Relaxed structures: LaGaO3

In LaGaO3, a fraction x of the Ga atoms was replaced by In. Every composition used one cell of 10 atoms with 2 of these sites, and the atoms and the lattice relaxed.

LaInO3 (R-3c), unstable to distortion according to a learned potential, relaxed in PBEsol (VASP):
{"group": "R-3c", "cell": {"a": 5.885, "c": 13.948}, "sites": [["In", "6b", 0, 0, 0], ["La", "6a", 0, 0, 0.25], ["O", "18e", 0, 0.3943, 0.75]]}
